Relaxed structures: CaPd2Ge2

In CaPd2Ge2, one Ca atom in 5 was replaced by Sr or Hf. All runs used one cell of 25 atoms, in which the atoms and the lattice relaxed.

Sr substituting for Ca in CaPd2Ge2 (I4/mmm), 1 in 5, relaxed in r2SCAN (VASP):
{"group": "I4/m", "cell": {"a": 9.661, "c": 10.181}, "sites": [["Ca", "8h", 0.1002, 0.2998, 0.5], ["Ge", "4e", 0, 0, 0.3759], ["Ge", "16i", 0.0994, 0.3005, 0.1248], ["Pd", "4d", 0, 0.5, 0.25], ["Pd", "16i", 0.1007, 0.7992, 0.252], ["Sr", "2a", 0, 0, 0]]}

Sr substituting for Ca in CaPd2Ge2 (I4/mmm), 1 in 5, relaxed in PBEsol (VASP):
{"group": "I4/m", "cell": {"a": 9.59, "c": 10.117}, "sites": [["Ca", "8h", 0.1001, 0.2999, 0.5], ["Ge", "4e", 0, 0, 0.376], ["Ge", "16i", 0.0991, 0.3001, 0.1247], ["Pd", "4d", 0, 0.5, 0.25], ["Pd", "16i", 0.1008, 0.7992, 0.2522], ["Sr", "2a", 0, 0, 0]]}

Hf substituting for Ca in CaPd2Ge2 (I4/mmm), 1 in 5, relaxed in r2SCAN (VASP):
{"group": "I4/m", "cell": {"a": 9.492, "c": 10.152}, "sites": [["Ca", "8h", 0.0973, 0.3012, 0.5], ["Ge", "4e", 0, 0, 0.3786], ["Ge", "16i", 0.1007, 0.2961, 0.1201], ["Hf", "2a", 0, 0, 0], ["Pd", "4d", 0, 0.5, 0.25], ["Pd", "16i", 0.0977, 0.8011, 0.2478]]}

Hf substituting for Ca in CaPd2Ge2 (I4/mmm), 1 in 5, relaxed in PBEsol (VASP):
{"group": "I4/m", "cell": {"a": 9.427, "c": 10.098}, "sites": [["Ca", "8h", 0.0979, 0.3011, 0.5], ["Ge", "4e", 0, 0, 0.3787], ["Ge", "16i", 0.101, 0.2968, 0.1203], ["Hf", "2a", 0, 0, 0], ["Pd", "4d", 0, 0.5, 0.25], ["Pd", "16i", 0.0977, 0.801, 0.2479]]}
